Relaxed structures: SiC

Biaxial strain was applied to SiC in the (0001) plane. Positive strain is tensile. The atoms and the rest of the lattice relaxed, so that the only stress is the imposed one.

SiC (R3m), -3% biaxial strain in the (0001) plane, relaxed in PBEsol (VASP):
{"group": "R3m", "cell": {"a": 2.989, "c": 60.855}, "sites": [["C", "3a", 0, 0, 0.0311], ["C", "3a", 0, 0, 0.1561], ["C", "3a", 0, 0, 0.281], ["C", "3a", 0, 0, 0.4476], ["C", "3a", 0, 0, 0.531], ["C", "3a", 0, 0, 0.656], ["C", "3a", 0, 0, 0.7393], ["C", "3a", 0, 0, 0.906], ["Si", "3a", 0, 0, 0.0001], ["Si", "3a", 0, 0, 0.1251], ["Si", "3a", 0, 0, 0.2501], ["Si", "3a", 0, 0, 0.4168], ["Si", "3a", 0, 0, 0.5002], ["Si", "3a", 0, 0, 0.6251], ["Si", "3a", 0, 0, 0.7085], ["Si", "3a", 0, 0, 0.8751]]}

SiC (R3m), -1.5% biaxial strain in the (0001) plane, relaxed in PBEsol (VASP):
{"group": "R3m", "cell": {"a": 3.035, "c": 60.643}, "sites": [["C", "3a", 0, 0, 0.0312], ["C", "3a", 0, 0, 0.1562], ["C", "3a", 0, 0, 0.2811], ["C", "3a", 0, 0, 0.4477], ["C", "3a", 0, 0, 0.5311], ["C", "3a", 0, 0, 0.656], ["C", "3a", 0, 0, 0.7394], ["C", "3a", 0, 0, 0.9061], ["Si", "3a", 0, 0, 0], ["Si", "3a", 0, 0, 0.125], ["Si", "3a", 0, 0, 0.25], ["Si", "3a", 0, 0, 0.4167], ["Si", "3a", 0, 0, 0.5001], ["Si", "3a", 0, 0, 0.625], ["Si", "3a", 0, 0, 0.7084], ["Si", "3a", 0, 0, 0.875]]}

SiC (R3m), +1.5% biaxial strain in the (0001) plane, relaxed in PBEsol (VASP):
{"group": "R3m", "cell": {"a": 3.127, "c": 60.26}, "sites": [["C", "3a", 0, 0, 0.0937], ["C", "3a", 0, 0, 0.2604], ["C", "3a", 0, 0, 0.3438], ["C", "3a", 0, 0, 0.4687], ["C", "3a", 0, 0, 0.5521], ["C", "3a", 0, 0, 0.7188], ["C", "3a", 0, 0, 0.8436], ["C", "3a", 0, 0, 0.9687], ["Si", "3a", 0, 0, 0.0002], ["Si", "3a", 0, 0, 0.1251], ["Si", "3a", 0, 0, 0.2918], ["Si", "3a", 0, 0, 0.3752], ["Si", "3a", 0, 0, 0.5001], ["Si", "3a", 0, 0, 0.5835], ["Si", "3a", 0, 0, 0.7502], ["Si", "3a", 0, 0, 0.8751]]}

SiC (R3m), +3% biaxial strain in the (0001) plane, relaxed in PBEsol (VASP):
{"group": "R3m", "cell": {"a": 3.173, "c": 60.087}, "sites": [["C", "3a", 0, 0, 0.0937], ["C", "3a", 0, 0, 0.2603], ["C", "3a", 0, 0, 0.3438], ["C", "3a", 0, 0, 0.4686], ["C", "3a", 0, 0, 0.5521], ["C", "3a", 0, 0, 0.7187], ["C", "3a", 0, 0, 0.8436], ["C", "3a", 0, 0, 0.9686], ["Si", "3a", 0, 0, 0.0002], ["Si", "3a", 0, 0, 0.1252], ["Si", "3a", 0, 0, 0.2919], ["Si", "3a", 0, 0, 0.3753], ["Si", "3a", 0, 0, 0.5002], ["Si", "3a", 0, 0, 0.5836], ["Si", "3a", 0, 0, 0.7502], ["Si", "3a", 0, 0, 0.8752]]}

SiC (R3m), +3% biaxial strain in the (0001) plane, other dimensions held, relaxed in PBEsol (VASP):
{"group": "R3m", "cell": {"a": 3.173, "c": 60.445}, "sites": [["C", "3a", 0, 0, 0.0937], ["C", "3a", 0, 0, 0.2604], ["C", "3a", 0, 0, 0.3438], ["C", "3a", 0, 0, 0.4687], ["C", "3a", 0, 0, 0.5521], ["C", "3a", 0, 0, 0.7187], ["C", "3a", 0, 0, 0.8436], ["C", "3a", 0, 0, 0.9686], ["Si", "3a", 0, 0, 0.0002], ["Si", "3a", 0, 0, 0.1252], ["Si", "3a", 0, 0, 0.2918], ["Si", "3a", 0, 0, 0.3752], ["Si", "3a", 0, 0, 0.5001], ["Si", "3a", 0, 0, 0.5835], ["Si", "3a", 0, 0, 0.7502], ["Si", "3a", 0, 0, 0.8752]]}
